Hexagonal Sr2CuZn2Sb3 from first principles

The starting structure is a calculated one, made by putting other elements into a structure from the Materials Project or the Crystallography Open Database and relaxing it with the learned potential PET-OMat.

We optimised the atoms and lattice with plane-wave r2SCAN in VASP, keeping the symmetry. We then ran the hybrid HSE12 (VASP) on the result. For comparison we relaxed it with PBEsol (VASP) and the machine-learned potential MACE-MPA-0+D3(BJ).

Computing times, on virtual CPUs of a shared Intel Xeon server
Method | k-points | One run
r2SCAN (VASP) | 7×7×1 | not given
r2SCAN (GPAW) | 7×7×1 | 34 min on 8 CPUs
PBEsol (VASP) | 7×7×1 | not given
r2SCAN+D3(BJ) (VASP) | 7×7×1 | not given
HSE12 (VASP) | 4×4×1 | not given
MACE-MPA-0+D3(BJ) | n/a | under 1 s on 1 CPU
One run is the wall time to compute the 16-atom cell from scratch, at fixed geometry with those k-points, plus any analysis of its bands, orbitals and charges, which differs between methods.

Spin-orbit coupling is left out of the properties listed below, though the crystal holds Sb. HSE12 is a refit of the screened hybrid HSE06, with more exact exchange.

The crystal is hexagonal (P63/mmc). Its primitive cell in extended XYZ format, in Å:
16
Lattice="4.5203 0 0 -2.2601 3.9147 0 0 0 24.2967" pbc="T T T"
Cu 0 2.61 6.074
Cu 2.26 1.305 18.223
Zn 0 2.61 13.178
Zn 2.26 1.305 11.119
Zn 2.26 1.305 1.029
Zn 0 2.61 23.268
Sr 0 0 3.847
Sr 0 0 20.45
Sr 0 0 15.995
Sr 0 0 8.301
Sb 0 2.61 18.223
Sb 2.26 1.305 6.074
Sb 0 2.61 1.758
Sb 2.26 1.305 22.539
Sb 2.26 1.305 13.906
Sb 0 2.61 10.39

Zn has 4 Sb at 2.71 to 2.79 Å.

Method | Band gap (eV) | Formation energy (eV/atom) | Volume per atom (Å³)
r2SCAN | 0.00 | −0.691 | 26.87
HSE12 | 0.31 | n/a | n/a
PBEsol | 0.00 | −0.558 | 25.99
MACE-MPA-0+D3(BJ) | n/a | −0.546 | 25.89

It has no band gap in r2SCAN. GAM in the program VASP disagrees on the formation energy, giving −0.255 eV/atom.

At 0 K, MACE-MPA-0+D3(BJ) finds a vibration that is very soft or unstable.